Relaxed structures: PtPdF5

In PtPdF5, one Pt atom in 4 was replaced by Ni, Ag or Ir. All runs used one cell of 28 atoms, in which the atoms and the lattice relaxed.

PtPdF5 (C2/c), relaxed in r2SCAN:
{"group": "C2/c", "cell": {"a": 7.827, "b": 11.616, "c": 5.431, "beta": 113.75}, "sites": [["F", "4e", 0, 0.3056, 0.25], ["F", "8f", 0.1811, 0.1347, 0.8156], ["F", "8f", 0.2094, 0.0966, 0.3249], ["Pd", "4d", 0.25, 0.25, 0.5], ["Pt", "4e", 0, 0.0146, 0.75]]}

PtPdF5 (C2/c), relaxed in PBEsol:
{"group": "C2/c", "cell": {"a": 7.766, "b": 11.538, "c": 5.451, "beta": 113.57}, "sites": [["F", "4e", 0, 0.3073, 0.25], ["F", "8f", 0.1813, 0.1354, 0.8114], ["F", "8f", 0.2102, 0.0971, 0.3201], ["Pd", "4d", 0.25, 0.25, 0.5], ["Pt", "4e", 0, 0.014, 0.75]]}

PtPdF5 (C2/c), relaxed in HSE06:
{"group": "C2/c", "cell": {"a": 7.821, "b": 12.065, "c": 5.474, "beta": 114.88}, "sites": [["F", "4e", 0, 0.3042, 0.25], ["F", "8f", 0.183, 0.1217, 0.8279], ["F", "8f", 0.2056, 0.1019, 0.3333], ["Pd", "4d", 0.25, 0.25, 0.5], ["Pt", "4e", 0, 0.0084, 0.75]]}

Ni substituting for Pt in PtPdF5 (C2/c), 1 in 4, spin-polarized, relaxed in r2SCAN:
28
Lattice="-8.2803 0 0.0968 1.9425 -5.5513 4.7393 1.9425 5.5513 4.7393" pbc="T T T"
F -2.207 -0.989 0.943
Pt -0.549 0.133 1.197
F -7.173 -0.989 1.548
Pd -7.176 -2.758 2.458
F 0.743 3.642 3.293
F -2.555 -1.849 3.533
F -1.931 3.479 3.557
F -5.506 -2.073 3.672
Pt -1.214 -0.451 3.716
F -4.882 3.702 3.697
F 0.1 -1.909 3.84
F -2.643 0.875 3.906
F 0.135 0.971 3.991
Pd -4.131 -2.777 4.844
Pd -0.261 2.793 4.772
F -4.145 2.015 5.796
F 0.029 -4.025 5.859
F 1.393 2.531 5.936
F -2.747 -3.609 5.985
F -4.045 -0.783 6.004
F -1.449 -0.783 5.966
Ni -2.747 0.697 5.985
F -5.523 -4.025 6.11
F -1.35 2.015 6.173
Pd -1.363 -2.777 7.125
F 2.652 0.971 7.882
F -2.851 0.875 8.064
Pt -4.28 -0.451 8.253

Ni substituting for Pt in PtPdF5 (C2/c), 1 in 4, spin-polarized, relaxed in PBEsol:
28
Lattice="-8.1793 0 0.1023 1.9158 -5.5267 4.7509 1.9158 5.5267 4.7509" pbc="T T T"
F -2.185 -0.964 0.956
Pt -0.543 0.17 1.201
F -7.081 -0.964 1.547
Pd -7.078 -2.74 2.472
F 0.734 3.641 3.298
F -2.574 -1.866 3.554
F -1.923 3.451 3.562
F -5.428 -2.076 3.692
Pt -1.232 -0.454 3.725
F -4.776 3.661 3.701
F 0.095 -1.886 3.854
F -2.668 0.865 3.905
F 0.118 0.957 3.984
Pd -0.273 2.786 4.782
Pd -4.073 -2.781 4.861
F -4.071 1.987 5.819
F 0.002 -3.94 5.904
F -2.717 -3.619 6.003
F -4.003 -0.794 6.024
F -1.431 -0.794 5.981
Ni -2.717 0.672 6.003
F 1.372 2.525 5.951
F -5.436 -3.94 6.101
F -1.364 1.987 6.186
Pd -1.361 -2.781 7.144
F 2.627 0.957 7.919
F -2.767 0.865 8.1
Pt -4.203 -0.454 8.281

Ag substituting for Pt in PtPdF5 (C2/c), 1 in 4, relaxed in r2SCAN:
28
Lattice="-8.2211 0 0.2006 1.864 -5.543 4.9589 1.864 5.543 4.9589" pbc="T T T"
Pt -0.562 0.221 1.265
F -7.448 1.593 1.702
F -7.205 -0.963 1.838
Pd 0.936 -2.695 2.604
F 0.954 3.78 3.484
F -3.044 0.962 3.615
F -1.754 3.387 3.557
F -2.867 -1.727 3.673
Pt -1.54 -0.332 3.748
F -0.213 -1.763 4.005
F -0.081 1.033 4.014
F -4.613 3.816 4.016
F -5.726 -2.156 4.132
Pd -0.195 2.847 4.885
Pd -4.258 -2.863 5.194
F -0.276 4.58 5.851
F -0.032 -3.95 5.988
F -4.199 -1.221 6.219
F -1.371 2.046 6.17
F 1.302 2.521 6.224
F -2.808 -3.664 6.324
Ag -2.808 0.467 6.324
F -1.417 -1.221 6.429
F -4.245 2.046 6.478
Pd -1.359 -2.863 7.454
F 2.686 1.033 8.433
Pt -4.076 -0.332 8.9
F -2.573 0.962 9.033

Ag substituting for Pt in PtPdF5 (C2/c), 1 in 4, relaxed in PBEsol:
28
Lattice="-8.105 0 0.1592 1.8639 -5.5162 5.0076 1.8639 5.5162 5.0076" pbc="T T T"
F -2.111 -0.95 0.915
Pt -0.547 0.237 1.272
F -7.322 1.617 1.665
F -7.088 -0.95 1.787
Pd -3.165 2.662 2.514
Pd 0.938 -2.678 2.619
F 0.959 3.792 3.517
F -3.052 0.94 3.609
F -1.712 3.361 3.61
F -2.835 -1.747 3.701
Pt -1.531 -0.321 3.768
F -0.189 -1.725 4.034
F -0.076 1.039 4.023
F -4.501 3.77 4.01
F -5.624 -2.155 4.1
Pd -0.168 2.838 4.932
Pd -4.17 -2.854 5.196
F -0.013 -3.899 6.045
F -4.144 -1.208 6.211
F -1.334 2.006 6.224
F 1.317 2.498 6.279
F -2.736 -3.638 6.359
Ag -2.736 0.427 6.359
F -1.328 -1.208 6.507
F -4.138 2.006 6.494
F 2.71 1.039 8.536
Pt -3.941 -0.321 8.95
F -2.419 0.94 9.109

Ir substituting for Pt in PtPdF5 (C2/c), 1 in 4, spin-polarized, relaxed in r2SCAN:
28
Lattice="-7.7913 0 -0.2075 2.0332 -5.6622 5.0912 2.0332 5.6622 5.0912" pbc="T T T"
F -1.943 -0.985 0.913
Pt -0.466 0.289 1.247
F -6.96 1.708 1.35
F -6.779 -0.985 1.373
Pd -2.862 2.82 2.443
Pd 1.007 -2.826 2.55
F -2.911 0.969 3.407
F -2.716 -1.703 3.452
F -5.308 -2.325 3.629
F -1.381 3.337 3.749
Pt -1.432 -0.279 3.779
F -3.973 3.959 3.925
F -0.127 -1.693 4.07
F 0.06 0.978 4.106
Pd -3.827 -2.842 4.934
Pd 0.095 2.836 5.035
F -3.816 -0.96 5.876
F -3.575 1.67 5.935
F 0.27 -3.954 6.028
F -2.328 -3.297 6.234
Ir -2.328 0.233 6.234
F 1.568 2.364 6.338
F -1.081 1.67 6.534
F -0.84 -0.96 6.593
F 3.262 -1.693 8.607
F 3.075 0.978 8.571
Pt -3.224 -0.279 8.69
F -1.745 0.969 9.061

Ir substituting for Pt in PtPdF5 (C2/c), 1 in 4, spin-polarized, relaxed in PBEsol:
28
Lattice="-7.7369 0 0.0157 1.8752 -5.7011 5.0177 1.8752 5.7011 5.0177" pbc="T T T"
F -1.972 -1.043 0.964
Pt -0.498 0.252 1.256
F -6.946 1.663 1.538
F -6.762 -1.043 1.565
Pd -2.914 2.827 2.563
F -3.04 1.013 3.415
F -2.736 -1.674 3.513
F -5.343 -2.226 3.639
Pt -1.533 -0.203 3.853
F -1.516 3.476 3.907
F -4.122 4.027 4.033
F -0.079 1.117 4.134
F -0.189 -1.53 4.158
Pd -3.944 -2.874 4.984
Pd -0.064 2.873 5.081
F -3.991 -1.084 5.879
F -3.721 1.513 5.897
F 0.088 -4.039 6.008
F -2.492 -3.346 6.282
Ir -2.492 0.115 6.282
F 1.377 2.192 6.274
F -0.992 -1.084 6.685
F -1.262 1.513 6.667
Pd -4.92 2.873 7.483
F 2.943 -1.53 8.39
F 2.832 1.117 8.414
Pt -3.45 -0.203 8.711
F -1.943 1.013 9.148

Ir substituting for Pt in PtPdF5 (C2/c), 1 in 4, spin-polarized, relaxed in HSE06:
28
Lattice="-7.7885 0 -0.1134 1.9698 -5.6975 5.1384 1.9698 5.6975 5.1384" pbc="T T T"
F -1.936 -1.034 0.995
Pt -0.481 0.274 1.27
F -6.815 -1.034 1.432
Pd -2.9 2.818 2.523
Pd 0.978 -2.829 2.568
F -2.942 0.996 3.543
F -2.743 -1.694 3.608
F -5.335 -2.322 3.724
F -1.446 3.376 3.841
Pt -1.475 -0.258 3.876
F -4.038 4.003 3.958
F -0.142 -1.652 4.09
F -0.018 1.045 4.143
Pd -3.881 -2.879 5.043
Pd 0.029 2.868 5.111
F -3.862 -1.013 6.035
F -3.665 1.636 6.107
F 0.182 -4.009 6.175
F -2.406 -3.335 6.352
Ir -2.406 0.209 6.352
F 1.489 2.391 6.409
F -4.994 -4.009 6.529
F -1.146 1.636 6.597
F -0.949 -1.013 6.669
F 3.12 -1.652 8.728
F 2.995 1.045 8.674
Pt -3.336 -0.258 8.828
F -1.869 0.996 9.161
